Computed properties of Sn2Si2CGe3 (Amm2)

The starting structure is that of SiGe (F-43m), with 1/2 of the Si replaced by Sn and 1/4 of the Ge replaced by C in one ordered arrangement.

The geometry is from PBEsol (GPAW, 550 eV cutoff) under symmetry constraints. Values from the machine-learned potential PET-OMat-S and PBE (VASP) follow a separate relaxation.

Computing times, on virtual CPUs of a shared server
Method | k-points | One run
PBEsol (GPAW) | 10×6×6 | 2.3 min on 8 CPUs
PBE (VASP) | 10×6×6 | not given
rSCAN (VASP) | 10×6×6 | not given
PET-OMat-S | n/a | under 1 s on 1 CPU
One run is the wall time to compute the 8-atom cell from scratch, at fixed geometry with those k-points, plus any analysis of its bands, orbitals and charges, which differs between methods.

The density of states is a broadened average over interpolated bands, and can be 20% or more from the value at the Fermi level itself. The formation energy's elemental references include diamond-cubic C.

Property | Method and value
Formation energy (eV/atom) | PBEsol gives 0.336, PET-OMat-S gives 0.328, PBE gives 0.347
Volume per atom (Å³) | PBEsol gives 21.31, PET-OMat-S gives 22.08, PBE gives 22.32
Bulk modulus (GPa) | PET-OMat-S gives 63
Density of states at E_F (states/eV per atom) | PBEsol gives 0.20, PBE gives 0.27

It has no band gap in PBEsol.

At 0 K, PET-OMat-S finds no imaginary vibration in a supercell of 64 atoms. In PBEsol it is unstable against its elements.

The crystal is orthorhombic (Amm2). Its primitive cell in extended XYZ format, in Å:
8
Lattice="3.9402 0 0 0 3.8728 5.5852 0 -3.8728 5.5852" pbc="T T T"
C 0 0 7.12
Si 0 -1.632 8.231
Si 0 1.632 8.231
Ge 1.97 1.97 3.996
Ge 0 0 1.651
Ge 1.97 -1.97 3.996
Sn 1.97 0 5.807
Sn 1.97 0 0.065